Relaxed structures: Ac2ZnSn

Biaxial strain was applied to Ac2ZnSn in the (001) plane. Positive strain is tensile. The atoms and the rest of the lattice relaxed, so that the only stress is the imposed one.

Ac2ZnSn (Fm-3m), relaxed in r2SCAN (our DFT code):
{"group": "Fm-3m", "cell": {"a": 8.034}, "sites": [["Ac", "8c", 0.25, 0.25, 0.25], ["Sn", "4b", 0, 0, 0.5], ["Zn", "4a", 0, 0, 0]]}

Ac2ZnSn (Fm-3m), relaxed in PBEsol (our DFT code):
{"group": "Fm-3m", "cell": {"a": 7.898}, "sites": [["Ac", "8c", 0.25, 0.25, 0.25], ["Sn", "4b", 0, 0, 0.5], ["Zn", "4a", 0, 0, 0]]}

Ac2ZnSn (Fm-3m), relaxed in LDA (VASP):
{"group": "Fm-3m", "cell": {"a": 7.827}, "sites": [["Ac", "8c", 0.25, 0.25, 0.25], ["Sn", "4b", 0, 0, 0.5], ["Zn", "4a", 0, 0, 0]]}

Ac2ZnSn (Fm-3m), -1% biaxial strain in the (001) plane, relaxed in r2SCAN (our DFT code):
{"group": "I4/mmm", "cell": {"a": 5.624, "c": 8.144}, "sites": [["Ac", "4d", 0, 0.5, 0.25], ["Sn", "2b", 0, 0, 0.5], ["Zn", "2a", 0, 0, 0]]}

Ac2ZnSn (Fm-3m), -1% biaxial strain in the (001) plane, relaxed in PBEsol (our DFT code):
{"group": "I4/mmm", "cell": {"a": 5.529, "c": 8.018}, "sites": [["Ac", "4d", 0, 0.5, 0.25], ["Sn", "2b", 0, 0, 0.5], ["Zn", "2a", 0, 0, 0]]}

Ac2ZnSn (Fm-3m), -1% biaxial strain in the (001) plane, relaxed in LDA (VASP):
{"group": "I4/mmm", "cell": {"a": 5.479, "c": 7.945}, "sites": [["Ac", "4d", 0, 0.5, 0.25], ["Sn", "2b", 0, 0, 0.5], ["Zn", "2a", 0, 0, 0]]}

Ac2ZnSn (Fm-3m), -0.5% biaxial strain in the (001) plane, relaxed in r2SCAN (our DFT code):
{"group": "I4/mmm", "cell": {"a": 5.652, "c": 8.087}, "sites": [["Ac", "4d", 0, 0.5, 0.25], ["Sn", "2b", 0, 0, 0.5], ["Zn", "2a", 0, 0, 0]]}

Ac2ZnSn (Fm-3m), -0.5% biaxial strain in the (001) plane, relaxed in PBEsol (our DFT code):
{"group": "I4/mmm", "cell": {"a": 5.557, "c": 7.955}, "sites": [["Ac", "4d", 0, 0.5, 0.25], ["Sn", "2b", 0, 0, 0.5], ["Zn", "2a", 0, 0, 0]]}

Ac2ZnSn (Fm-3m), -0.5% biaxial strain in the (001) plane, relaxed in LDA (VASP):
{"group": "I4/mmm", "cell": {"a": 5.507, "c": 7.884}, "sites": [["Ac", "4d", 0, 0.5, 0.25], ["Sn", "2b", 0, 0, 0.5], ["Zn", "2a", 0, 0, 0]]}

Ac2ZnSn (Fm-3m), +0.5% biaxial strain in the (001) plane, relaxed in r2SCAN (our DFT code):
{"group": "I4/mmm", "cell": {"a": 5.709, "c": 7.984}, "sites": [["Ac", "4d", 0, 0.5, 0.25], ["Sn", "2b", 0, 0, 0.5], ["Zn", "2a", 0, 0, 0]]}

Ac2ZnSn (Fm-3m), +0.5% biaxial strain in the (001) plane, relaxed in PBEsol (our DFT code):
{"group": "I4/mmm", "cell": {"a": 5.613, "c": 7.846}, "sites": [["Ac", "4d", 0, 0.5, 0.25], ["Sn", "2b", 0, 0, 0.5], ["Zn", "2a", 0, 0, 0]]}

Ac2ZnSn (Fm-3m), +0.5% biaxial strain in the (001) plane, relaxed in LDA (VASP):
{"group": "I4/mmm", "cell": {"a": 5.562, "c": 7.772}, "sites": [["Ac", "4d", 0, 0.5, 0.25], ["Sn", "2b", 0, 0, 0.5], ["Zn", "2a", 0, 0, 0]]}

Ac2ZnSn (Fm-3m), +1% biaxial strain in the (001) plane, relaxed in r2SCAN (our DFT code):
{"group": "I4/mmm", "cell": {"a": 5.737, "c": 7.938}, "sites": [["Ac", "4d", 0, 0.5, 0.25], ["Sn", "2b", 0, 0, 0.5], ["Zn", "2a", 0, 0, 0]]}

Ac2ZnSn (Fm-3m), +1% biaxial strain in the (001) plane, relaxed in PBEsol (our DFT code):
{"group": "I4/mmm", "cell": {"a": 5.641, "c": 7.797}, "sites": [["Ac", "4d", 0, 0.5, 0.25], ["Sn", "2b", 0, 0, 0.5], ["Zn", "2a", 0, 0, 0]]}

Ac2ZnSn (Fm-3m), +1% biaxial strain in the (001) plane, relaxed in LDA (VASP):
{"group": "I4/mmm", "cell": {"a": 5.59, "c": 7.723}, "sites": [["Ac", "4d", 0, 0.5, 0.25], ["Sn", "2b", 0, 0, 0.5], ["Zn", "2a", 0, 0, 0]]}

Ac2ZnSn (Fm-3m), +1% biaxial strain in the (001) plane, other dimensions held, relaxed in r2SCAN (our DFT code):
{"group": "I4/mmm", "cell": {"a": 5.737, "c": 8.034}, "sites": [["Ac", "4d", 0, 0.5, 0.25], ["Sn", "2b", 0, 0, 0.5], ["Zn", "2a", 0, 0, 0]]}

Ac2ZnSn (Fm-3m), +1% biaxial strain in the (001) plane, other dimensions held, relaxed in PBEsol (our DFT code):
{"group": "I4/mmm", "cell": {"a": 5.641, "c": 7.898}, "sites": [["Ac", "4d", 0, 0.5, 0.25], ["Sn", "2b", 0, 0, 0.5], ["Zn", "2a", 0, 0, 0]]}

Ac2ZnSn (Fm-3m), +1% biaxial strain in the (001) plane, other dimensions held, relaxed in LDA (VASP):
{"group": "I4/mmm", "cell": {"a": 5.59, "c": 7.827}, "sites": [["Ac", "4d", 0, 0.5, 0.25], ["Sn", "2b", 0, 0, 0.5], ["Zn", "2a", 0, 0, 0]]}
